Tetragonal Al4PN2Sb from first principles

Al4PN2Sb was built from In4PAs2Sb (P-4m2; itself made from In2PAs by substitution) by replacing As by N, then replacing In by Al.

How was it computed?
The geometry is from r2SCAN (our DFT code, 500 eV cutoff) under symmetry constraints. Values from the hybrid HSE06 (our DFT code) and PBEsol (our DFT code) follow a separate relaxation.

Computing times, on virtual CPUs of a shared AMD EPYC server
Method | k-points | One run
r2SCAN (our DFT code) | 12×12×4 | 60 s on 1 CPU
r2SCAN (VASP) | 12×12×4 | not given
PBEsol (our DFT code) | 12×12×4 | 47 s on 1 CPU
r2SCAN+SOC (our DFT code) | 12×12×4 | 96 s on 1 CPU
r2SCAN-L (VASP) | 12×12×4 | not given
HSE06 (our DFT code) | 10×10×3 | 44 s on 4 CPUs
One run is the wall time to compute the 8-atom cell from scratch, at fixed geometry with those k-points, plus any analysis of its bands, orbitals and charges, which differs between methods.

A machine-learned potential finds that this structure, once disturbed, distorts and gains at least 13 meV per atom. The formation energy's elemental references include orthorhombic P. HSE06 tends to make a metal's bands too wide and its moments too large, so a GGA is often nearer to measurement. The density of states is a broadened average over interpolated bands, and can be 20% or more from the value at the Fermi level itself.

Where are the atoms?
data_Al4PN2Sb
_symmetry_space_group_name_H-M 'P-4m2'
_symmetry_Int_Tables_number 115
_cell_length_a 3.479
_cell_length_b 3.479
_cell_length_c 10.646
_cell_angle_alpha 90
_cell_angle_beta 90
_cell_angle_gamma 90
loop_
_atom_site_label
_atom_site_fract_x
_atom_site_fract_y
_atom_site_fract_z
P1 0 0 0
N1 0.5 0.5 0.2306
Al1 0.5 0 0.3075
Al2 0 0.5 0.1408
Sb1 0 0 0.5

What does the calculation predict?
Property | Method and value
Formation energy (eV/atom) | r2SCAN gives −0.625, HSE06 gives −0.550, PBEsol gives −0.543
Volume per atom (Å³) | r2SCAN gives 16.11, HSE06 gives 16.05, PBEsol gives 16.09
Bulk modulus (GPa) | HSE06 gives 115, PBEsol gives 109
Density of states at E_F (states/eV per atom) | r2SCAN gives 0.20, HSE06 gives 0.17, PBEsol gives 0.23
Shear modulus (GPa) | PBEsol gives 39
Debye temperature from elasticity (K) | PBEsol gives 428

It has no band gap in r2SCAN. It has none in HSE06 either.

What is known of its stability?
At 0 K, r2SCAN finds no imaginary vibration at the zone centre.